Relaxed structures: CsYbS2

In CsYbS2, one S atom in 16 was replaced by As or Br. All runs used one cell of 32 atoms, in which the atoms and the lattice relaxed.

CsYbS2 (P63/mmc), relaxed in r2SCAN+D3(BJ)-ATM:
{"group": "P6_3/mmc", "cell": {"a": 4.035, "c": 15.934}, "sites": [["Cs", "2d", "1/3", "2/3", 0.75], ["S", "4f", "1/3", "2/3", 0.0899], ["Yb", "2a", 0, 0, 0]]}

As substituting for S in CsYbS2 (P63/mmc), 1 in 16, relaxed in r2SCAN:
{"group": "P3m1", "cell": {"a": 8.158, "c": 16.003}, "sites": [["As", "1a", 0, 0, 0.5849], ["Cs", "1a", 0, 0, 0.2495], ["Cs", "1c", "2/3", "1/3", 0.7503], ["Cs", "3d", 0.0039, 0.5019, 0.2474], ["Cs", "3d", 0.1693, 0.3387, 0.7545], ["S", "1a", 0, 0, 0.9105], ["S", "1c", "2/3", "1/3", 0.0906], ["S", "1c", "2/3", "1/3", 0.4041], ["S", "3d", 0.1647, 0.3295, 0.4129], ["S", "3d", 0.1665, 0.333, 0.09], ["S", "3d", 0.5001, 0.0002, 0.9115], ["S", "3d", 0.5013, 0.0026, 0.5897], ["Yb", "1b", "1/3", "2/3", 0.0008], ["Yb", "1b", "1/3", "2/3", 0.502], ["Yb", "3d", 0.3332, 0.1666, 0.0007], ["Yb", "3d", 0.3481, 0.174, 0.4957]]}

As substituting for S in CsYbS2 (P63/mmc), 1 in 16, relaxed in PBEsol:
{"group": "P3m1", "cell": {"a": 8.038, "c": 15.762}, "sites": [["As", "1a", 0, 0, 0.5863], ["Cs", "1a", 0, 0, 0.2497], ["Cs", "1c", "2/3", "1/3", 0.7501], ["Cs", "3d", 0.0043, 0.5022, 0.2476], ["Cs", "3d", 0.1694, 0.3387, 0.7544], ["S", "1a", 0, 0, 0.9092], ["S", "1c", "2/3", "1/3", 0.0918], ["S", "1c", "2/3", "1/3", 0.4028], ["S", "3d", 0.1647, 0.3294, 0.4119], ["S", "3d", 0.1664, 0.3329, 0.0912], ["S", "3d", 0.5001, 0.0002, 0.9103], ["S", "3d", 0.5013, 0.0027, 0.5908], ["Yb", "1b", "1/3", "2/3", 0.0008], ["Yb", "1b", "1/3", "2/3", 0.5019], ["Yb", "3d", 0.3332, 0.1666, 0.0007], ["Yb", "3d", 0.348, 0.174, 0.4956]]}

As substituting for S in CsYbS2 (P63/mmc), 1 in 16, relaxed in r2SCAN+D3(BJ)-ATM:
{"group": "P3m1", "cell": {"a": 8.107, "c": 15.956}, "sites": [["As", "1a", 0, 0, 0.5861], ["Cs", "1a", 0, 0, 0.2495], ["Cs", "1c", "2/3", "1/3", 0.7503], ["Cs", "3d", 0.0039, 0.502, 0.2476], ["Cs", "3d", 0.1694, 0.3389, 0.7544], ["S", "1a", 0, 0, 0.9101], ["S", "1c", "2/3", "1/3", 0.091], ["S", "1c", "2/3", "1/3", 0.4039], ["S", "3d", 0.1649, 0.3298, 0.4122], ["S", "3d", 0.1665, 0.3329, 0.0904], ["S", "3d", 0.5001, 0.0003, 0.9111], ["S", "3d", 0.5013, 0.0025, 0.59], ["Yb", "1b", "1/3", "2/3", 0.0008], ["Yb", "1b", "1/3", "2/3", 0.5019], ["Yb", "3d", 0.3332, 0.1666, 0.0007], ["Yb", "3d", 0.3474, 0.1737, 0.4957]]}

Br substituting for S in CsYbS2 (P63/mmc), 1 in 16, relaxed in r2SCAN:
{"group": "P3m1", "cell": {"a": 8.161, "c": 16.032}, "sites": [["Br", "1a", 0, 0, 0.5986], ["Cs", "1a", 0, 0, 0.25], ["Cs", "1c", "2/3", "1/3", 0.7498], ["Cs", "3d", 0.0041, 0.502, 0.2479], ["Cs", "3d", 0.171, 0.3419, 0.7554], ["S", "1a", 0, 0, 0.9098], ["S", "1c", "2/3", "1/3", 0.0895], ["S", "1c", "2/3", "1/3", 0.4027], ["S", "3d", 0.1655, 0.3309, 0.4116], ["S", "3d", 0.1664, 0.3327, 0.0891], ["S", "3d", 0.5001, 0.0002, 0.9113], ["S", "3d", 0.5011, 0.0021, 0.5892], ["Yb", "1b", "1/3", "2/3", 0.0009], ["Yb", "1b", "1/3", "2/3", 0.5003], ["Yb", "3d", 0.3333, 0.1666, 0.0004], ["Yb", "3d", 0.3485, 0.1742, 0.4945]]}

Br substituting for S in CsYbS2 (P63/mmc), 1 in 16, relaxed in PBEsol:
{"group": "P3m1", "cell": {"a": 8.043, "c": 15.793}, "sites": [["Br", "1a", 0, 0, 0.5992], ["Cs", "1a", 0, 0, 0.25], ["Cs", "1c", "2/3", "1/3", 0.7497], ["Cs", "3d", 0.0041, 0.5021, 0.248], ["Cs", "3d", 0.171, 0.3421, 0.7554], ["S", "1a", 0, 0, 0.9086], ["S", "1c", "2/3", "1/3", 0.0907], ["S", "1c", "2/3", "1/3", 0.4016], ["S", "3d", 0.1656, 0.3312, 0.4104], ["S", "3d", 0.1663, 0.3326, 0.0903], ["S", "3d", 0.5001, 0.0002, 0.9102], ["S", "3d", 0.5009, 0.0019, 0.5905], ["Yb", "1b", "1/3", "2/3", 0.0009], ["Yb", "1b", "1/3", "2/3", 0.5004], ["Yb", "3d", 0.3333, 0.1666, 0.0004], ["Yb", "3d", 0.3479, 0.174, 0.4946]]}

Br substituting for S in CsYbS2 (P63/mmc), 1 in 16, relaxed in r2SCAN+D3(BJ)-ATM:
{"group": "P3m1", "cell": {"a": 8.114, "c": 15.979}, "sites": [["Br", "1a", 0, 0, 0.5987], ["Cs", "1a", 0, 0, 0.25], ["Cs", "1c", "2/3", "1/3", 0.75], ["Cs", "3d", 0.0042, 0.5021, 0.248], ["Cs", "3d", 0.1709, 0.3418, 0.7553], ["S", "1a", 0, 0, 0.9094], ["S", "1c", "2/3", "1/3", 0.09], ["S", "1c", "2/3", "1/3", 0.4023], ["S", "3d", 0.1655, 0.331, 0.4111], ["S", "3d", 0.1663, 0.3326, 0.0895], ["S", "3d", 0.5001, 0.0002, 0.911], ["S", "3d", 0.501, 0.0021, 0.5897], ["Yb", "1b", "1/3", "2/3", 0.0009], ["Yb", "1b", "1/3", "2/3", 0.5004], ["Yb", "3d", 0.3332, 0.1666, 0.0004], ["Yb", "3d", 0.3482, 0.1741, 0.4944]]}

Br substituting for S in CsYbS2 (P63/mmc), 1 in 16, relaxed in HSE06:
{"group": "P3m1", "cell": {"a": 8.336, "c": 15.762}, "sites": [["Br", "1a", 0, 0, 0.6001], ["Cs", "1a", 0, 0, 0.2508], ["Cs", "1c", "2/3", "1/3", 0.7494], ["Cs", "3d", 0.0042, 0.5021, 0.2479], ["Cs", "3d", 0.1714, 0.3429, 0.7558], ["S", "1a", 0, 0, 0.9108], ["S", "1c", "2/3", "1/3", 0.088], ["S", "1c", "2/3", "1/3", 0.402], ["S", "3d", 0.1663, 0.3326, 0.4122], ["S", "3d", 0.1663, 0.3327, 0.0879], ["S", "3d", 0.5003, 0.0005, 0.9124], ["S", "3d", 0.5006, 0.0012, 0.5885], ["Yb", "1b", "1/3", "2/3", 0.001], ["Yb", "1b", "1/3", "2/3", 0.4999], ["Yb", "3d", 0.3331, 0.1666, 0.0003], ["Yb", "3d", 0.3489, 0.1745, 0.4942]]}
